Relaxed structures: RuIrNiAl3

In RuIrNiAl3, every Ir atom was replaced by Rh or Pt. Each began in the structure of RuIrNiAl3, and the atoms and the lattice relaxed within its symmetry.

RuIrNiAl3 (P4mm), relaxed in r2SCAN (our DFT code):
{"group": "P4mm", "cell": {"a": 2.981, "c": 8.664}, "sites": [["Al", "1a", 0, 0, 0.3409], ["Al", "1a", 0, 0, 0.6685], ["Al", "1a", 0, 0, 0.991], ["Ir", "1b", 0.5, 0.5, 0.1589], ["Ni", "1b", 0.5, 0.5, 0.8333], ["Ru", "1b", 0.5, 0.5, 0.5074]]}

RuIrNiAl3 (P4mm), relaxed in r2SCAN-L (VASP):
{"group": "P4mm", "cell": {"a": 2.991, "c": 8.684}, "sites": [["Al", "1a", 0, 0, 0.3409], ["Al", "1a", 0, 0, 0.6694], ["Al", "1a", 0, 0, 0.9901], ["Ir", "1b", 0.5, 0.5, 0.1588], ["Ni", "1b", 0.5, 0.5, 0.8332], ["Ru", "1b", 0.5, 0.5, 0.5076]]}

RuIrNiAl3 (P4mm), relaxed in r2SCAN+rVV10 (our DFT code):
{"group": "P4mm", "cell": {"a": 2.974, "c": 8.647}, "sites": [["Al", "1a", 0, 0, 0.3407], ["Al", "1a", 0, 0, 0.6688], ["Al", "1a", 0, 0, 0.9908], ["Ir", "1b", 0.5, 0.5, 0.159], ["Ni", "1b", 0.5, 0.5, 0.8333], ["Ru", "1b", 0.5, 0.5, 0.5074]]}

RuPtNiAl3 (P4mm), relaxed in LDA (VASP):
{"group": "P4mm", "cell": {"a": 3.011, "c": 8.493}, "sites": [["Al", "1a", 0, 0, 0.3455], ["Al", "1a", 0, 0, 0.6698], ["Al", "1a", 0, 0, 0.9849], ["Ni", "1b", 0.5, 0.5, 0.8349], ["Pt", "1b", 0.5, 0.5, 0.1586], ["Ru", "1b", 0.5, 0.5, 0.5063]]}

RuPtNiAl3 (P4mm), relaxed in r2SCAN-L (VASP):
{"group": "P4mm", "cell": {"a": 3.042, "c": 8.589}, "sites": [["Al", "1a", 0, 0, 0.3461], ["Al", "1a", 0, 0, 0.6696], ["Al", "1a", 0, 0, 0.9849], ["Ni", "1b", 0.5, 0.5, 0.8347], ["Pt", "1b", 0.5, 0.5, 0.1585], ["Ru", "1b", 0.5, 0.5, 0.5062]]}

RuPtNiAl3 (P4mm), relaxed in r2SCAN+rVV10 (our DFT code):
{"group": "P4mm", "cell": {"a": 3.025, "c": 8.552}, "sites": [["Al", "1a", 0, 0, 0.3455], ["Al", "1a", 0, 0, 0.6691], ["Al", "1a", 0, 0, 0.9856], ["Ni", "1b", 0.5, 0.5, 0.835], ["Pt", "1b", 0.5, 0.5, 0.1587], ["Ru", "1b", 0.5, 0.5, 0.506]]}
